Relaxed structures: W3Ge2Si4

Biaxial strain was applied to W3Ge2Si4 in the (001) plane. Positive strain is tensile. The atoms and the rest of the lattice relaxed, so that the only stress is the imposed one.

W3Ge2Si4 (I4/mmm), relaxed in PBEsol (VASP):
{"group": "I4/mmm", "cell": {"a": 3.239, "c": 23.827}, "sites": [["Ge", "4e", 0, 0, 0.0564], ["Si", "4e", 0, 0, 0.2775], ["Si", "4e", 0, 0, 0.3854], ["W", "2b", 0, 0, 0.5], ["W", "4e", 0, 0, 0.1685]]}

W3Ge2Si4 (I4/mmm), +0.75% biaxial strain in the (001) plane, relaxed in PBEsol (VASP):
{"group": "I4/mmm", "cell": {"a": 3.263, "c": 23.758}, "sites": [["Ge", "4e", 0, 0, 0.0563], ["Si", "4e", 0, 0, 0.2776], ["Si", "4e", 0, 0, 0.3855], ["W", "2b", 0, 0, 0.5], ["W", "4e", 0, 0, 0.1685]]}

W3Ge2Si4 (I4/mmm), +1.5% biaxial strain in the (001) plane, relaxed in PBEsol (VASP):
{"group": "I4/mmm", "cell": {"a": 3.288, "c": 23.694}, "sites": [["Ge", "4e", 0, 0, 0.0562], ["Si", "4e", 0, 0, 0.2776], ["Si", "4e", 0, 0, 0.3855], ["W", "2b", 0, 0, 0.5], ["W", "4e", 0, 0, 0.1684]]}

W3Ge2Si4 (I4/mmm), +2.25% biaxial strain in the (001) plane, relaxed in PBEsol (VASP):
{"group": "I4/mmm", "cell": {"a": 3.312, "c": 23.635}, "sites": [["Ge", "4e", 0, 0, 0.0561], ["Si", "4e", 0, 0, 0.2777], ["Si", "4e", 0, 0, 0.3856], ["W", "2b", 0, 0, 0.5], ["W", "4e", 0, 0, 0.1684]]}

W3Ge2Si4 (I4/mmm), +2.25% biaxial strain in the (001) plane, other dimensions held, relaxed in PBEsol (VASP):
{"group": "I4/mmm", "cell": {"a": 3.312, "c": 23.827}, "sites": [["Ge", "4e", 0, 0, 0.0561], ["Si", "4e", 0, 0, 0.2777], ["Si", "4e", 0, 0, 0.3854], ["W", "2b", 0, 0, 0.5], ["W", "4e", 0, 0, 0.1685]]}
